Relaxed structures: BaI2

The amount of Se in BaI2 was varied, by putting it in place of one I atom (4-fold site) in cells of 27, 18 and 9 atoms. In each cell the atoms and the lattice relaxed.

BaI2 (P-62m), relaxed in PBE (GPAW):
{"group": "P-62m", "cell": {"a": 9.255, "c": 5.267}, "sites": [["Ba", "1b", 0, 0, 0.5], ["Ba", "2c", "1/3", "2/3", 0], ["I", "3f", 0, 0.7429, 0], ["I", "3g", 0, 0.4068, 0.5]]}

Se substituting for I (4-fold site) in BaI2 (P-62m), 5.56% Se, spin-polarized, relaxed in PBE (GPAW):
27
Lattice="9.2399 0.1014 -5.284 -4.7078 -7.9513 -5.284 -4.5654 7.9075 -5.3412" pbc="T T T"
Ba -0.059 0.102 -13.304
I -3.69 0.167 -13.277
I 1.701 3.279 -13.277
I 1.792 -3.104 -13.231
I 3.366 -5.83 -10.693
I -6.872 -0.059 -10.699
Ba -4.461 2.563 -10.735
Ba 0.011 5.144 -10.735
I 3.487 5.922 -10.699
Ba -0.08 -5.216 -10.586
Ba 4.557 -2.539 -10.586
I -1.237 -1.875 -10.601
I 2.242 0.134 -10.601
Ba -4.599 -2.676 -10.495
Ba 4.617 2.645 -10.495
Se -1.306 2.262 -10.175
I -2.587 4.481 -8.106
I -2.802 -4.675 -8.014
I 1.853 -3.21 -8.004
I 5.45 0.089 -8.014
I -3.853 -0.047 -7.86
Ba -0.069 0.12 -7.949
I 1.967 3.313 -7.86
I -1.199 -2.093 -5.296
I 2.412 -0.008 -5.296
I -1.187 2.056 -5.253
Ba 0.015 -0.025 -2.708

Se substituting for I (4-fold site) in BaI2 (P-62m), 8.33% Se, spin-polarized, relaxed in PBE (GPAW):
18
Lattice="4.7417 7.9495 0.0426 -9.2553 -0.1317 0.0426 -0.0483 0.0837 10.5984" pbc="T T T"
Ba -4.656 2.427 0.067
Ba 0.226 5.246 0.067
I -5.608 5.769 0.103
I -2.192 7.741 0.103
I -7.302 3.142 2.634
I 0.93 7.894 2.634
Ba -0.111 0.193 2.725
I -2.55 4.416 2.926
Se -1.288 2.23 5.001
I -6.913 0.019 5.327
I 3.441 5.996 5.327
Ba -4.472 2.589 5.428
Ba -0.006 5.167 5.428
Ba -0.059 0.102 7.888
I -2.721 4.713 7.93
I -3.774 0.083 8.008
I 1.815 3.31 8.008
I -1.233 2.135 10.567

Se substituting for I (4-fold site) in BaI2 (P-62m), 16.7% Se, spin-polarized, relaxed in PBE (GPAW):
9
Lattice="0.0637 -0.1104 -5.2496 9.2322 0.2082 -0.1119 -4.7964 -7.8912 -0.1119" pbc="T T T"
Ba 0.011 -5.435 -5.362
Ba 4.701 -2.726 -5.362
I -1.083 -2.092 -5.23
I 2.353 -0.108 -5.23
Ba 4.288 -7.427 -2.848
I -2.784 -4.708 -2.687
I 5.469 0.056 -2.687
I 1.986 -3.439 -2.548
Se 3.185 -5.516 -0.438
